Relaxed structures: NaLi2F3

In NaLi2F3 at 4.5 GPa, every Na atom was replaced by Ag or In. Each began in the structure of NaLi2F3, and the atoms and the lattice relaxed at 4.5 GPa within its symmetry.

AgLi2F3 (Immm), at 4.5 GPa, relaxed in PBEsol (Quantum ESPRESSO):
{"group": "Immm", "cell": {"a": 2.843, "b": 4.586, "c": 9.345}, "sites": [["Ag", "2a", 0, 0, 0], ["F", "2d", 0, 0.5, 0], ["F", "4j", 0, 0.5, 0.2925], ["Li", "4i", 0, 0, 0.3347]]}

InLi2F3 (Immm), at 4.5 GPa, relaxed in PBEsol (Quantum ESPRESSO):
{"group": "Immm", "cell": {"a": 2.861, "b": 4.814, "c": 9.89}, "sites": [["F", "2d", 0, 0.5, 0], ["F", "4j", 0, 0.5, 0.2782], ["In", "2a", 0, 0, 0], ["Li", "4i", 0, 0, 0.3344]]}
